Relaxed structures: WMo3S3Se5

In WMo3S3Se5, one S atom in 9 (site 2 of 3) was replaced by P, Cl or Sb. All runs used one cell of 36 atoms, in which the atoms and the lattice relaxed.

WMo3S3Se5 (P3m1), relaxed in r2SCAN+D3(BJ) (VASP):
{"group": "P3m1", "cell": {"a": 3.25, "c": 25.543}, "sites": [["Mo", "1b", "1/3", "2/3", 0.8685], ["Mo", "1c", "2/3", "1/3", 0.1254], ["Mo", "1c", "2/3", "1/3", 0.6211], ["S", "1b", "1/3", "2/3", 0.5618], ["S", "1c", "2/3", "1/3", 0.4424], ["S", "1c", "2/3", "1/3", 0.8091], ["Se", "1b", "1/3", "2/3", 0.0598], ["Se", "1b", "1/3", "2/3", 0.191], ["Se", "1b", "1/3", "2/3", 0.6871], ["Se", "1c", "2/3", "1/3", 0.3166], ["Se", "1c", "2/3", "1/3", 0.9345], ["W", "1b", "1/3", "2/3", 0.3828]]}

P substituting for S (site 2 of 3) in WMo3S3Se5 (P3m1), 1 in 9, relaxed in r2SCAN+D3(BJ) (VASP):
{"group": "P31m", "cell": {"a": 5.644, "c": 25.277}, "sites": [["Mo", "1a", 0, 0, 0.377], ["Mo", "1a", 0, 0, 0.8754], ["Mo", "2b", "1/3", "2/3", 0.3768], ["Mo", "2b", "1/3", "2/3", 0.8754], ["Mo", "3c", 0, 0.6662, 0.1348], ["P", "1a", 0, 0, 0.1938], ["S", "1a", 0, 0, 0.5556], ["S", "2b", "1/3", "2/3", 0.1937], ["S", "2b", "1/3", "2/3", 0.5556], ["S", "3c", 0, 0.6663, 0.4365], ["Se", "1a", 0, 0, 0.0683], ["Se", "1a", 0, 0, 0.6825], ["Se", "2b", "1/3", "2/3", 0.0676], ["Se", "2b", "1/3", "2/3", 0.6825], ["Se", "3c", 0, 0.6667, 0.8093], ["Se", "3c", 0, 0.6667, 0.9417], ["Se", "3c", 0, 0.668, 0.3102], ["W", "3c", 0, 0.6667, 0.6156]]}

P substituting for S (site 2 of 3) in WMo3S3Se5 (P3m1), 1 in 9, relaxed in PBE+D3(BJ) (VASP):
{"group": "P31m", "cell": {"a": 5.603, "c": 24.737}, "sites": [["Mo", "1a", 0, 0, 0.377], ["Mo", "1a", 0, 0, 0.8755], ["Mo", "2b", "1/3", "2/3", 0.3767], ["Mo", "2b", "1/3", "2/3", 0.8755], ["Mo", "3c", 0, 0.3335, 0.1347], ["P", "1a", 0, 0, 0.1966], ["S", "1a", 0, 0, 0.5539], ["S", "2b", "1/3", "2/3", 0.1954], ["S", "2b", "1/3", "2/3", 0.5539], ["S", "3c", 0, 0.3339, 0.438], ["Se", "1a", 0, 0, 0.0661], ["Se", "1a", 0, 0, 0.6851], ["Se", "2b", "1/3", "2/3", 0.0654], ["Se", "2b", "1/3", "2/3", 0.6851], ["Se", "3c", 0, 0.3313, 0.3078], ["Se", "3c", 0, 0.3333, 0.944], ["Se", "3c", 0, 0.3333, 0.8072], ["W", "3c", 0, 0.3333, 0.6157]]}

Cl substituting for S (site 2 of 3) in WMo3S3Se5 (P3m1), 1 in 9, relaxed in r2SCAN+D3(BJ) (VASP):
{"group": "P31m", "cell": {"a": 5.632, "c": 25.549}, "sites": [["Cl", "1a", 0, 0, 0.8075], ["Mo", "1a", 0, 0, 0.1255], ["Mo", "1a", 0, 0, 0.6208], ["Mo", "2b", "1/3", "2/3", 0.1253], ["Mo", "2b", "1/3", "2/3", 0.6209], ["Mo", "3c", 0, 0.3513, 0.8691], ["S", "1a", 0, 0, 0.4423], ["S", "2b", "1/3", "2/3", 0.4423], ["S", "2b", "1/3", "2/3", 0.8088], ["S", "3c", 0, 0.3335, 0.5616], ["Se", "1a", 0, 0, 0.3165], ["Se", "1a", 0, 0, 0.9324], ["Se", "2b", "1/3", "2/3", 0.3165], ["Se", "2b", "1/3", "2/3", 0.9372], ["Se", "3c", 0, 0.3329, 0.0598], ["Se", "3c", 0, 0.3334, 0.6869], ["Se", "3c", 0, 0.3336, 0.191], ["W", "3c", 0, 0.3334, 0.3827]]}

Cl substituting for S (site 2 of 3) in WMo3S3Se5 (P3m1), 1 in 9, relaxed in PBE+D3(BJ) (VASP):
{"group": "P31m", "cell": {"a": 5.591, "c": 25.034}, "sites": [["Cl", "1a", 0, 0, 0.1934], ["Mo", "1a", 0, 0, 0.3794], ["Mo", "1a", 0, 0, 0.8745], ["Mo", "2b", "1/3", "2/3", 0.3793], ["Mo", "2b", "1/3", "2/3", 0.8747], ["Mo", "3c", 0, 0.6506, 0.1306], ["S", "1a", 0, 0, 0.5562], ["S", "2b", "1/3", "2/3", 0.1926], ["S", "2b", "1/3", "2/3", 0.5562], ["S", "3c", 0, 0.6665, 0.4403], ["Se", "1a", 0, 0, 0.0644], ["Se", "1a", 0, 0, 0.6862], ["Se", "2b", "1/3", "2/3", 0.0604], ["Se", "2b", "1/3", "2/3", 0.6862], ["Se", "3c", 0, 0.6663, 0.8069], ["Se", "3c", 0, 0.6665, 0.3112], ["Se", "3c", 0, 0.6672, 0.9424], ["W", "3c", 0, 0.6666, 0.6176]]}

Sb substituting for S (site 2 of 3) in WMo3S3Se5 (P3m1), 1 in 9, spin-polarized, relaxed in r2SCAN+D3(BJ) (VASP):
{"group": "P31m", "cell": {"a": 5.654, "c": 25.599}, "sites": [["Mo", "1a", 0, 0, 0.3807], ["Mo", "1a", 0, 0, 0.8734], ["Mo", "2b", "1/3", "2/3", 0.3811], ["Mo", "2b", "1/3", "2/3", 0.8735], ["Mo", "3c", 0, 0.6573, 0.1288], ["S", "1a", 0, 0, 0.558], ["S", "2b", "1/3", "2/3", 0.1877], ["S", "2b", "1/3", "2/3", 0.558], ["S", "3c", 0, 0.6671, 0.4399], ["Sb", "1a", 0, 0, 0.2038], ["Se", "1a", 0, 0, 0.0663], ["Se", "1a", 0, 0, 0.6831], ["Se", "2b", "1/3", "2/3", 0.0618], ["Se", "2b", "1/3", "2/3", 0.6831], ["Se", "3c", 0, 0.666, 0.3153], ["Se", "3c", 0, 0.6665, 0.8082], ["Se", "3c", 0, 0.667, 0.9387], ["W", "3c", 0, 0.6667, 0.6171]]}

Sb substituting for S (site 2 of 3) in WMo3S3Se5 (P3m1), 1 in 9, spin-polarized, relaxed in PBE+D3(BJ) (VASP):
{"group": "P31m", "cell": {"a": 5.614, "c": 25.054}, "sites": [["Mo", "1a", 0, 0, 0.1265], ["Mo", "1a", 0, 0, 0.6195], ["Mo", "2b", "1/3", "2/3", 0.1264], ["Mo", "2b", "1/3", "2/3", 0.6192], ["Mo", "3c", 0, 0.3427, 0.871], ["S", "1a", 0, 0, 0.4438], ["S", "2b", "1/3", "2/3", 0.4438], ["S", "2b", "1/3", "2/3", 0.8102], ["S", "3c", 0, 0.333, 0.5587], ["Sb", "1a", 0, 0, 0.7939], ["Se", "1a", 0, 0, 0.3144], ["Se", "1a", 0, 0, 0.9358], ["Se", "2b", "1/3", "2/3", 0.3144], ["Se", "2b", "1/3", "2/3", 0.9402], ["Se", "3c", 0, 0.3328, 0.059], ["Se", "3c", 0, 0.3335, 0.1938], ["Se", "3c", 0, 0.3338, 0.6873], ["W", "3c", 0, 0.3333, 0.3828]]}
